Relaxed structures: Tl2InGaSe4

A uniaxial stress strained Tl2InGaSe4 along [001]. Positive strain is tensile. The atoms and the rest of the lattice relaxed, so that the only stress is the imposed one.

Tl2InGaSe4 (I-42m), +1.5% uniaxial strain along [001], relaxed in PBE (VASP):
{"group": "I-42m", "cell": {"a": 8.219, "c": 6.865}, "sites": [["Ga", "2a", 0, 0, 0], ["In", "2b", 0, 0, 0.5], ["Se", "8i", 0.1639, 0.1639, 0.769], ["Tl", "4c", 0, 0.5, 0]]}

Tl2InGaSe4 (I-42m), +3% uniaxial strain along [001], relaxed in PBE (VASP):
{"group": "I-42m", "cell": {"a": 8.193, "c": 6.966}, "sites": [["Ga", "2a", 0, 0, 0], ["In", "2b", 0, 0, 0.5], ["Se", "8i", 0.1633, 0.1633, 0.769], ["Tl", "4c", 0, 0.5, 0]]}

Tl2InGaSe4 (I-42m), +4.5% uniaxial strain along [001], relaxed in PBE (VASP):
{"group": "I-42m", "cell": {"a": 8.167, "c": 7.068}, "sites": [["Ga", "2a", 0, 0, 0], ["In", "2b", 0, 0, 0.5], ["Se", "8i", 0.1628, 0.1628, 0.7689], ["Tl", "4c", 0, 0.5, 0]]}

Tl2InGaSe4 (I-42m), +4.5% uniaxial strain along [001], other dimensions held, relaxed in PBE (VASP):
{"group": "I-42m", "cell": {"a": 8.248, "c": 7.068}, "sites": [["Ga", "2a", 0, 0, 0], ["In", "2b", 0, 0, 0.5], ["Se", "8i", 0.1614, 0.1614, 0.769], ["Tl", "4c", 0, 0.5, 0]]}
